Relaxed structures: VSn2S6

A uniaxial stress strained VSn2S6 along [0001]. Positive strain is tensile. The atoms and the rest of the lattice relaxed, so that the only stress is the imposed one.

VSn2S6 (P-3m1), spin-polarized, unstable to distortion according to a learned potential, relaxed in rev-vdW-DF2 (VASP):
{"group": "P-3m1", "cell": {"a": 3.567, "c": 17.267}, "sites": [["S", "2d", "1/3", "2/3", 0.2626], ["S", "2d", "1/3", "2/3", 0.5751], ["S", "2d", "1/3", "2/3", 0.914], ["Sn", "2c", 0, 0, 0.1743], ["V", "1b", 0, 0, 0.5]]}

VSn2S6 (P-3m1), -1.5% uniaxial strain along [0001], spin-polarized, relaxed in rev-vdW-DF2 (VASP):
{"group": "P-3m1", "cell": {"a": 3.573, "c": 17.005}, "sites": [["S", "2d", "1/3", "2/3", 0.2637], ["S", "2d", "1/3", "2/3", 0.5759], ["S", "2d", "1/3", "2/3", 0.9151], ["Sn", "2c", 0, 0, 0.1743], ["V", "1b", 0, 0, 0.5]]}

VSn2S6 (P-3m1), +1.5% uniaxial strain along [0001], spin-polarized, relaxed in rev-vdW-DF2 (VASP):
{"group": "P-3m1", "cell": {"a": 3.562, "c": 17.523}, "sites": [["S", "2d", "1/3", "2/3", 0.2615], ["S", "2d", "1/3", "2/3", 0.5744], ["S", "2d", "1/3", "2/3", 0.9129], ["Sn", "2c", 0, 0, 0.1743], ["V", "1b", 0, 0, 0.5]]}

VSn2S6 (P-3m1), +3% uniaxial strain along [0001], spin-polarized, relaxed in rev-vdW-DF2 (VASP):
{"group": "P-3m1", "cell": {"a": 3.558, "c": 17.782}, "sites": [["S", "2d", "1/3", "2/3", 0.2605], ["S", "2d", "1/3", "2/3", 0.5735], ["S", "2d", "1/3", "2/3", 0.9116], ["Sn", "2c", 0, 0, 0.1745], ["V", "1b", 0, 0, 0.5]]}

VSn2S6 (P-3m1), +3% uniaxial strain along [0001], other dimensions held, spin-polarized, relaxed in rev-vdW-DF2 (VASP):
{"group": "P-3m1", "cell": {"a": 3.567, "c": 17.782}, "sites": [["S", "2d", "1/3", "2/3", 0.2606], ["S", "2d", "1/3", "2/3", 0.5733], ["S", "2d", "1/3", "2/3", 0.9113], ["Sn", "2c", 0, 0, 0.1746], ["V", "1b", 0, 0, 0.5]]}
